Relaxed structures: B2NP

In B2NP, every P atom was replaced by As or Sb. Each began in the structure of B2NP, and the atoms and the lattice relaxed within its symmetry.

B2NSb (R3m), unstable to distortion according to a learned potential, relaxed in PBE (VASP):
{"group": "R3m", "cell": {"a": 3.252, "c": 16.107}, "sites": [["B", "3a", 0, 0, 0.0177], ["B", "3a", 0, 0, 0.4756], ["N", "3a", 0, 0, 0.3807], ["Sb", "3a", 0, 0, 0.876]]}

B2NAs (R3m), held on the lattice of B2NP, relaxed in PBE (VASP):
{"group": "R3m", "cell": {"a": 2.914, "c": 14.469}, "sites": [["As", "3a", 0, 0, 0.8762], ["B", "3a", 0, 0, 0.0135], ["B", "3a", 0, 0, 0.4828], ["N", "3a", 0, 0, 0.3775]]}
